Crystal record: Pb2SnSTeSe (Cm)

Pb2SnSTeSe was built from Pb2SnSTe2 (P3m1; itself made from PbTe by substitution) by replacing 50% of the Te by Se in an ordered pattern.

Our DFT code relaxed the cell in PBEsol, with our DFT code's soft PAW datasets, plane waves to 420 eV, Gaussian smearing of 0.02 eV. A copy was also relaxed with the hybrid HSE06 (our DFT code) and the machine-learned potential SevenNet-l3i5.

Computing times, on virtual CPUs of a shared AMD EPYC server
Method | k-points | One run
PBEsol (our DFT code) | 6×6×6 | 2.2 min on 2 CPUs
r2SCAN (VASP) | 6×6×6 | not given
HSE03 (our DFT code) | 3×3×3 | 74 s on 2 CPUs
HSE06 (our DFT code) | 4×4×4 | 92 s on 6 CPUs
SevenNet-l3i5 | n/a | under 1 s on 1 CPU
One run is the wall time to compute the 12-atom cell from scratch, at fixed geometry with those k-points, plus any analysis of its bands, orbitals and charges, which differs between methods. Semilocal runs correct the energies, forces and stresses of HSE06 (our DFT code) for a coarse k-mesh, and a single run's time leaves them out.

Spin-orbit coupling is left out of the properties listed below, though the crystal holds Pb and Te. The formation energy's elemental references include the S8 molecule. The HSE06 k-mesh is coarse, which can put its gap about 0.1 eV off.

Property | PBEsol | HSE06 | SevenNet-l3i5
Band gap (eV) | 0.09 | 0.74 | n/a
Formation energy (eV/atom) | −0.436 | −0.453 | −0.447
Volume per atom (Å³) | 28.43 | 29.98 | 30.25
Harmonic-mean electron mass (m_e) | n/a | 0.163 | n/a

The PBEsol gap is so narrow that the bands may be crossed or inverted.

Its PBEsol energy of mixing from Pb2SnSTe2 and Pb2SnSSe2 in the P3m1 structure is +13 meV/atom.

The crystal is monoclinic (Cm). Its primitive cell in extended XYZ format, in Å:
12
Lattice="-4.3089 0 0 0 7.5194 0.0116 2.1544 -3.7759 -10.5339" pbc="T T T"
S 0 4.991 -6.994
S -2.154 1.374 -7.145
Sn -2.154 -1.477 -8.596
Sn 0 2.57 -8.627
Se -2.154 -3.714 -10.388
Se 0 2.511 -3.518
Te 0 0.01 -10.309
Te -2.154 -1.181 -3.65
Pb -2.154 3.628 -5.374
Pb 0 0.043 -5.596
Pb 0 4.93 -1.781
Pb -2.154 1.241 -1.695